Relaxed structures: In2AlN3

In In2AlN3, one N atom in 18 (site 1 of 6) was replaced by C, O or S. All runs used one cell of 36 atoms, in which the atoms and the lattice relaxed.

C substituting for N (site 1 of 6) in In2AlN3 (P3m1), 1 in 18, spin-polarized, relaxed in PBE (VASP):
{"group": "P31m", "cell": {"a": 5.953, "c": 16.782}, "sites": [["Al", "3c", 0, 0.6573, 0.3293], ["Al", "3c", 0, 0.666, 0.0075], ["C", "1a", 0, 0, 0.3011], ["In", "1a", 0, 0, 0.1659], ["In", "1a", 0, 0, 0.4872], ["In", "1a", 0, 0, 0.845], ["In", "2b", "1/3", "2/3", 0.1689], ["In", "2b", "1/3", "2/3", 0.4905], ["In", "2b", "1/3", "2/3", 0.8444], ["In", "3c", 0, 0.6681, 0.6669], ["N", "1a", 0, 0, 0.6179], ["N", "1a", 0, 0, 0.9768], ["N", "2b", "1/3", "2/3", 0.2995], ["N", "2b", "1/3", "2/3", 0.62], ["N", "2b", "1/3", "2/3", 0.9763], ["N", "3c", 0, 0.6637, 0.4426], ["N", "3c", 0, 0.6646, 0.1194], ["N", "3c", 0, 0.6671, 0.7966]]}

O substituting for N (site 1 of 6) in In2AlN3 (P3m1), 1 in 18, relaxed in PBE (VASP):
{"group": "P31m", "cell": {"a": 5.938, "c": 16.893}, "sites": [["Al", "3c", 0, 0.6522, 0.3318], ["Al", "3c", 0, 0.6654, 0.0064], ["In", "1a", 0, 0, 0.1609], ["In", "1a", 0, 0, 0.4913], ["In", "1a", 0, 0, 0.8452], ["In", "2b", "1/3", "2/3", 0.1664], ["In", "2b", "1/3", "2/3", 0.4919], ["In", "2b", "1/3", "2/3", 0.8447], ["In", "3c", 0, 0.667, 0.6682], ["N", "1a", 0, 0, 0.6189], ["N", "1a", 0, 0, 0.9778], ["N", "2b", "1/3", "2/3", 0.2984], ["N", "2b", "1/3", "2/3", 0.6194], ["N", "2b", "1/3", "2/3", 0.9771], ["N", "3c", 0, 0.6645, 0.1191], ["N", "3c", 0, 0.667, 0.797], ["N", "3c", 0, 0.6673, 0.4411], ["O", "1a", 0, 0, 0.2993]]}

S substituting for N (site 1 of 6) in In2AlN3 (P3m1), 1 in 18, relaxed in PBE (VASP):
{"group": "P31m", "cell": {"a": 5.997, "c": 17.021}, "sites": [["Al", "3c", 0, 0.6138, 0.3373], ["Al", "3c", 0, 0.6558, 0.0035], ["In", "1a", 0, 0, 0.1399], ["In", "1a", 0, 0, 0.4895], ["In", "1a", 0, 0, 0.8462], ["In", "2b", "1/3", "2/3", 0.1656], ["In", "2b", "1/3", "2/3", 0.4984], ["In", "2b", "1/3", "2/3", 0.8423], ["In", "3c", 0, 0.6711, 0.6695], ["N", "1a", 0, 0, 0.6176], ["N", "1a", 0, 0, 0.9793], ["N", "2b", "1/3", "2/3", 0.3003], ["N", "2b", "1/3", "2/3", 0.6242], ["N", "2b", "1/3", "2/3", 0.9739], ["N", "3c", 0, 0.654, 0.1156], ["N", "3c", 0, 0.6586, 0.445], ["N", "3c", 0, 0.6695, 0.7978], ["S", "1a", 0, 0, 0.2923]]}
